Relaxed structures: Ge

Films of Ge with (10-10) faces were cut to different thicknesses. Hydrogen caps every broken bond. The in-plane lattice was held at the bulk's, and all atoms relaxed.

The (10-10) surface of Ge (R-3), 3.6 Å film, hydrogen-capped, relaxed in PBEsol (GPAW):
22
Lattice="5.8585 0 0 0 9.8648 0 0 0 18.7367" pbc="T T F"
H 1.429 3.942 6.023
H 3.782 3.278 6.71
Ge 2.332 3.529 7.217
H 1.723 7.763 7.318
H 4.716 9.078 7.424
H 1.187 0.373 7.668
Ge 1.539 1.643 8.512
H 4.817 5.281 8.513
Ge 2.255 7.498 8.767
Ge 4.307 8.822 8.911
Ge 2.128 5.102 9.028
Ge 5.683 4.762 9.709
Ge 3.505 1.043 9.826
Ge 5.557 2.366 9.97
H 2.995 4.584 10.223
Ge 0.414 8.222 10.225
H 0.766 9.492 11.069
H 3.096 0.787 11.312
H 0.23 2.102 11.418
Ge 5.479 6.336 11.52
H 4.03 6.587 12.027
H 0.524 5.923 12.714

The (10-10) surface of Ge (R-3), 6.4 Å film, hydrogen-capped, relaxed in PBEsol (GPAW):
30
Lattice="5.8585 0 0 0 9.8648 0 0 0 21.585" pbc="T T F"
H 1.682 4.213 6.343
H 3.967 3.319 7.012
H 4.669 9.016 7.256
H 1.176 0.414 7.491
Ge 2.503 3.554 7.494
H 1.829 7.317 7.487
H 5.035 5.634 8.237
Ge 1.436 1.606 8.475
Ge 4.373 8.844 8.782
Ge 2.407 7.372 8.951
Ge 5.607 4.92 9.514
Ge 2.231 4.964 9.459
Ge 5.34 2.495 9.692
Ge 3.39 0.942 9.845
Ge 0.474 8.342 10.165
Ge 5.384 6.456 11.42
Ge 2.468 3.99 11.74
Ge 0.519 2.438 11.893
Ge 0.251 0.012 12.071
Ge 3.628 9.833 12.126
Ge 3.451 7.426 12.634
Ge 1.486 5.954 12.803
Ge 4.423 3.326 13.11
H 0.824 9.163 13.348
Ge 3.356 1.379 14.091
H 4.683 4.518 14.094
H 4.03 7.48 14.098
H 1.19 5.781 14.329
H 1.892 1.613 14.573
H 4.177 0.719 15.242

The (10-10) surface of Ge (R-3), 9.3 Å film, hydrogen-capped, relaxed in PBEsol (GPAW):
38
Lattice="5.8585 0 0 0 9.8648 0 0 0 24.4333" pbc="T T F"
H 1.671 4.102 6.21
H 3.955 3.278 6.957
Ge 2.483 3.523 7.408
H 4.771 8.99 7.38
H 1.195 0.367 7.534
H 1.809 7.519 7.515
H 4.955 5.556 8.2
Ge 1.458 1.593 8.473
Ge 4.413 8.842 8.898
Ge 2.408 7.419 8.971
Ge 2.201 4.997 9.326
Ge 5.593 4.891 9.473
Ge 5.372 2.466 9.726
Ge 3.4 0.974 9.879
Ge 0.502 8.296 10.314
Ge 5.291 6.373 11.419
Ge 2.504 4.024 11.591
Ge 0.588 2.427 11.924
Ge 3.616 0.034 12.179
Ge 0.289 9.831 12.254
Ge 3.318 7.438 12.509
Ge 1.402 5.841 12.843
Ge 4.473 3.492 13.014
Ge 3.403 1.569 14.12
Ge 0.506 8.891 14.555
Ge 4.392 7.399 14.707
Ge 4.171 4.974 14.961
Ge 1.705 4.868 15.107
Ge 5.351 1.022 15.535
Ge 1.498 2.446 15.462
Ge 2.447 8.272 15.96
H 4.809 4.309 16.233
H 2.097 2.346 16.919
H 2.711 9.498 16.899
Ge 1.423 6.342 17.025
H 4.993 0.875 17.053
H 5.809 6.587 17.476
H 2.235 5.763 18.223
